Computed properties of Ba3Sr3Ta2N6 (Pm)

This crystal was derived from Ca3NbN3 (Cmcm) by replacing Ca by Sr, then replacing Nb by Ta, then replacing 50% of the Sr by Ba in an ordered pattern.

Structure relaxed by HSE06 in the program VASP. Also run on that structure: G0W0@r2SCAN (VASP). Relaxed separately: r2SCAN (VASP).

Computing times, on virtual CPUs of a shared Intel Xeon server
Method | k-points | One run
HSE06 (VASP) | 2×2×3 | 5.7 min on 16 CPUs
r2SCAN (VASP) | 4×4×5 | 4.5 min on 6 CPUs
LAK (VASP) | 4×4×5 | 14 min on 2 CPUs
SCAN0 (VASP) | 2×2×3 | 3.6 min on 16 CPUs
G0W0@r2SCAN (VASP) | 2×2×3 | 34 min on 16 CPUs
One run is the wall time to compute the 14-atom cell from scratch, at fixed geometry with those k-points, plus any analysis of its bands, orbitals and charges, which differs between methods. Semilocal runs correct the energies, forces and stresses of HSE06 (VASP) for a coarse k-mesh, and a single run's time leaves them out.

The G0W0@r2SCAN k-mesh misses a band edge, which was reached by a step of 0.10 eV along the r2SCAN bands. The HSE06 k-mesh is coarse, which can put its gap about 0.05 eV off.

Property | HSE06 | G0W0@r2SCAN | r2SCAN
Band gap (eV) | 1.58 | 1.80 | 1.17
Formation energy (eV/atom) | −0.904 | n/a | −1.060
Volume per atom (Å³) | 22.34 | n/a | 22.34
Harmonic-mean electron mass (m_e) | n/a | n/a | 0.773

SCAN0 typically makes a semiconductor's gap 0.7 eV too wide. The hybrid SCAN0 in the program VASP disagrees on the band gap, giving 2.51 eV.

At 0 K, the machine-learned potential PET-MAD-S 1.6+D3(BJ) finds no imaginary vibration in a supercell of 28 atoms.

Monoclinic, Pm (No. 6), with a = 7.283 Å, b = 5.650 Å, c = 7.684 Å, β = 98.4°
N 1a (0.138, 0, 0.899), 1b (0.864, 1/2, 0.107), 1a (0.577, 0, 0.816), 1b (0.418, 1/2, 0.186), 1b (0.796, 1/2, 0.512), 1a (0.211, 0, 0.483)
Sr 1a (0.854, 0, 0.064), 1b (0.148, 1/2, 0.939), 1a (0.382, 0, 0.198)
Ba 1a (0.836, 0, 0.575), 1b (0.165, 1/2, 0.424), 1b (0.614, 1/2, 0.797)
Ta 1a (0.314, 0, 0.729), 1b (0.684, 1/2, 0.271)